Relaxed structures: La4Ag3Cu

In La4Ag3Cu, a fraction x of the Cu atoms was replaced by Au. Every composition used one cell of 16 atoms with 2 of these sites, and the atoms and the lattice relaxed.

La4Ag3Cu (P4/mmm), relaxed in PBEsol (Quantum ESPRESSO):
{"group": "P4/mmm", "cell": {"a": 3.712, "c": 14.822}, "sites": [["Ag", "1d", 0.5, 0.5, 0.5], ["Ag", "2h", 0.5, 0.5, 0.2436], ["Cu", "1c", 0.5, 0.5, 0], ["La", "2g", 0, 0, 0.1132], ["La", "2g", 0, 0, 0.372]]}

La4Ag3Cu (P4/mmm), relaxed in GAM (VASP):
{"group": "P4/mmm", "cell": {"a": 3.866, "c": 15.67}, "sites": [["Ag", "1d", 0.5, 0.5, 0.5], ["Ag", "2h", 0.5, 0.5, 0.2424], ["Cu", "1c", 0.5, 0.5, 0], ["La", "2g", 0, 0, 0.1136], ["La", "2g", 0, 0, 0.3718]]}

La8Ag6CuAu (I4/mmm), relaxed in PBEsol (Quantum ESPRESSO):
{"group": "I4/mmm", "cell": {"a": 5.282, "c": 29.762}, "sites": [["Ag", "4e", 0, 0, 0.1241], ["Ag", "4e", 0, 0, 0.2501], ["Ag", "4e", 0, 0, 0.3769], ["Au", "2a", 0, 0, 0], ["Cu", "2b", 0, 0, 0.5], ["La", "8g", 0, 0.5, 0.0588], ["La", "8g", 0, 0.5, 0.1866]]}

La4Ag3Au (P4/mmm), relaxed in r2SCAN (VASP):
{"group": "P4/mmm", "cell": {"a": 3.806, "c": 15.186}, "sites": [["Ag", "1d", 0.5, 0.5, 0.5], ["Ag", "2h", 0.5, 0.5, 0.2502], ["Au", "1c", 0.5, 0.5, 0], ["La", "2g", 0, 0, 0.1203], ["La", "2g", 0, 0, 0.3738]]}

La4Ag3Au (P4/mmm), relaxed in PBEsol (Quantum ESPRESSO):
{"group": "P4/mmm", "cell": {"a": 3.755, "c": 14.886}, "sites": [["Ag", "1d", 0.5, 0.5, 0.5], ["Ag", "2h", 0.5, 0.5, 0.2501], ["Au", "1c", 0.5, 0.5, 0], ["La", "2g", 0, 0, 0.1202], ["La", "2g", 0, 0, 0.3739]]}
